Crystal record: Ta2AuGa (Cmm2)

This crystal was modelled from Ta2AuZn (Cmm2) by replacing Zn by Ga.

Method
Our DFT code relaxed the cell in r2SCAN, with our DFT code's soft PAW datasets, plane waves to 500 eV, Gaussian smearing of 0.1 eV. A copy was also relaxed with PBEsol (our DFT code).

Computing times, on virtual CPUs of a shared AMD EPYC server
Method | k-points | One run
r2SCAN (our DFT code) | 14×14×5 | 86 s on 1 CPU
PBEsol (our DFT code) | 14×14×5 | 40 s on 1 CPU
rSCAN (GPAW) | 14×14×5 | not given
TM (VASP) | 14×14×5 | not given
HSE06 (our DFT code) | 11×11×4 | 61 s on 4 CPUs
HSEsol+SOC (our DFT code) | 11×11×4 | 2.9 min on 12 CPUs
One run is the wall time to compute the 4-atom cell from scratch, at fixed geometry with those k-points, plus any analysis of its bands, orbitals and charges, which differs between methods.

A machine-learned potential finds that this structure, once disturbed, distorts and gains at least 5 meV per atom. The plasma energy is the unscreened one, from the bands' slopes on the Fermi surface, which was sampled on a fine grid of its own, and not on the k-mesh. It is not the plasmon's energy, which is shifted by transitions between bands. Among metals that have been measured, Drude fits to optical data mostly come within 10% of such values for simple and noble metals. They are up to about 40% lower for transition metals and their compounds, and lower still for strongly correlated ones. The mean over directions is a root mean square. Spin-orbit coupling can matter with Au and Ta: in tests on metals with 5d elements, it lowered the plasma energy by 5% typically and 17% at most. The product ρλ of resistivity and mean free path follows from the Fermi surface alone, which was sampled on a fine grid of its own, and not on the k-mesh. It assumes one mean free path λ for all electrons, and gives neither ρ nor λ by itself. The smaller it is, the less resistivity a thin film's or wire's surfaces add. As a guide to real films it is rough: among metals that have been measured, fits to resistivity against thickness match it for some, and are larger for most, at times tenfold. The mean over directions is a harmonic one. Spin-orbit coupling can matter with Au and Ta: in tests on W and Pt, it raised ρλ by 10 to 25%.

Structure
data_Ta2AuGa
_symmetry_space_group_name_H-M 'Cmm2'
_symmetry_Int_Tables_number 35
_cell_length_a 3.75
_cell_length_b 4.286
_cell_length_c 8.504
_cell_angle_alpha 90
_cell_angle_beta 90
_cell_angle_gamma 90
loop_
_atom_site_label
_atom_site_fract_x
_atom_site_fract_y
_atom_site_fract_z
Ga1 0 0.5 0.2442
Ta1 0 0 0.0045
Ta2 0 0.5 0.7382
Au1 0 0 0.4848

Properties
Method | Formation energy (eV/atom) | Volume per atom (Å³) | Drude plasma energy (mean over directions), in eV | Resistivity times mean free path, ρλ (mean over directions), in 10⁻¹⁶ Ω m²
r2SCAN | −0.102 | 17.08 | 4.36 | 16.1
PBEsol | −0.118 | 16.80 | 4.46 | 14.7

It has no band gap in r2SCAN. It has none in HSE06 or HSEsol+SOC either. The machine-learned potential SevenNet-l3i5 has no result, as it relaxes the parent to another structure.

Stability
At 0 K, PBEsol finds it unstable against strain.